Relaxed structures: SnSiO4

The Sn and Si atoms of SnSiO4 were arranged in different patterns on the sites that they share. All patterns used one cell of 24 atoms with 8 of these sites, and the atoms and the lattice relaxed.

SnSiO4 (F-43m), relaxed in HSE06 (VASP):
{"group": "F-43m", "cell": {"a": 8.094}, "sites": [["O", "16e", 0.1146, 0.1146, 0.3854], ["Si", "4b", 0, 0, 0.5], ["Sn", "4c", 0.25, 0.25, 0.25]]}

SnSiO4 (F-43m), relaxed in OFR2 (VASP):
{"group": "F-43m", "cell": {"a": 8.131}, "sites": [["O", "16e", 0.1147, 0.1147, 0.3853], ["Si", "4b", 0, 0, 0.5], ["Sn", "4c", 0.25, 0.25, 0.25]]}

SnSiO4 (R3m), unstable to distortion according to a learned potential, relaxed in PBEsol (Quantum ESPRESSO) (doubtful: the cells may differ in a second way, such as a distortion that only some of them made, so their differences needn't come from the stated change):
{"group": "R3m", "cell": {"a": 10.818, "c": 13.046}, "sites": [["O", "3a", 0, 0, 0.7015], ["O", "9b", 0.0828, 0.1657, 0.8645], ["O", "9b", 0.1987, 0.0993, 0.5217], ["O", "9b", 0.2144, 0.4287, 0.9325], ["O", "18c", 0.068, 0.371, 0.7537], ["Si", "3a", 0, 0, 0.8228], ["Si", "9b", 0.1671, 0.3342, 0.8265], ["Sn", "3a", 0, 0, 0.5559], ["Sn", "9b", 0.1732, 0.3464, 0.0697]]}

SnSiO4 (R3m), unstable to distortion according to a learned potential, relaxed in r2SCAN (VASP) (doubtful: the cells may differ in a second way, such as a distortion that only some of them made, so their differences needn't come from the stated change):
{"group": "R3m", "cell": {"a": 10.813, "c": 13.093}, "sites": [["O", "3a", 0, 0, 0.7021], ["O", "9b", 0.0827, 0.1654, 0.8631], ["O", "9b", 0.1965, 0.0983, 0.5194], ["O", "9b", 0.213, 0.4259, 0.9325], ["O", "18c", 0.0687, 0.372, 0.7552], ["Si", "3a", 0, 0, 0.8227], ["Si", "9b", 0.1669, 0.3337, 0.8265], ["Sn", "3a", 0, 0, 0.5576], ["Sn", "9b", 0.1731, 0.3463, 0.0697]]}

SnSiO4 (R3m), unstable to distortion according to a learned potential, relaxed in OFR2 (VASP) (doubtful: the cells may differ in a second way, such as a distortion that only some of them made, so their differences needn't come from the stated change):
{"group": "R3m", "cell": {"a": 10.641, "c": 12.772}, "sites": [["O", "3a", 0, 0, 0.7089], ["O", "9b", 0.0845, 0.1689, 0.8753], ["O", "9b", 0.2025, 0.1013, 0.5259], ["O", "9b", 0.2207, 0.4414, 0.9279], ["O", "18c", 0.0619, 0.363, 0.7478], ["Si", "3a", 0, 0, 0.8327], ["Si", "9b", 0.1676, 0.3353, 0.8244], ["Sn", "3a", 0, 0, 0.5601], ["Sn", "9b", 0.1749, 0.3497, 0.0661]]}

SnSiO4 (Pmma), relaxed in HSE06 (VASP):
{"group": "Pmma", "cell": {"a": 5.529, "b": 5.698, "c": 8.357}, "sites": [["O", "2a", 0, 0, 0], ["O", "2d", 0, 0.5, 0.5], ["O", "4k", 0.25, 0.2323, 0.7887], ["Si", "2e", 0.25, 0, 0.8973], ["Sn", "2f", 0.25, 0.5, 0.6531]]}

SnSiO4 (Pmma), relaxed in PBEsol (Quantum ESPRESSO):
{"group": "Pmma", "cell": {"a": 5.55, "b": 5.717, "c": 8.412}, "sites": [["O", "2a", 0, 0, 0], ["O", "2d", 0, 0.5, 0.5], ["O", "4k", 0.25, 0.2329, 0.7892], ["Si", "2e", 0.25, 0, 0.8974], ["Sn", "2f", 0.25, 0.5, 0.6531]]}

SnSiO4 (Pmma), relaxed in OFR2 (VASP):
{"group": "Pmma", "cell": {"a": 5.539, "b": 5.709, "c": 8.42}, "sites": [["O", "2a", 0, 0, 0], ["O", "2d", 0, 0.5, 0.5], ["O", "4k", 0.25, 0.2334, 0.7894], ["Si", "2e", 0.25, 0, 0.8974], ["Sn", "2f", 0.25, 0.5, 0.6531]]}

SnSiO4 (P4122), unstable to distortion according to a learned potential, relaxed in PBEsol (Quantum ESPRESSO):
{"group": "P4_122", "cell": {"a": 8.093, "c": 8.111}, "sites": [["O", "4c", 0.1065, 0.1065, 0.375], ["O", "4c", 0.3549, 0.3549, 0.875], ["O", "8d", 0.12, 0.3415, 0.6063], ["Si", "4a", 0, 0.2228, 0.5], ["Sn", "4b", 0.2216, 0.5, 0.75]]}

SnSiO4 (P4122), unstable to distortion according to a learned potential, relaxed in r2SCAN (VASP):
{"group": "P4_122", "cell": {"a": 8.12, "c": 8.024}, "sites": [["O", "4c", 0.1074, 0.1074, 0.375], ["O", "4c", 0.359, 0.359, 0.875], ["O", "8d", 0.1154, 0.3408, 0.6106], ["Si", "4a", 0, 0.2224, 0.5], ["Sn", "4b", 0.2217, 0.5, 0.75]]}

SnSiO4 (P4122), unstable to distortion according to a learned potential, relaxed in OFR2 (VASP):
{"group": "P4_122", "cell": {"a": 8.075, "c": 8.136}, "sites": [["O", "4c", 0.1058, 0.1058, 0.375], ["O", "4c", 0.3544, 0.3544, 0.875], ["O", "8d", 0.122, 0.3413, 0.6047], ["Si", "4a", 0, 0.2226, 0.5], ["Sn", "4b", 0.2212, 0.5, 0.75]]}
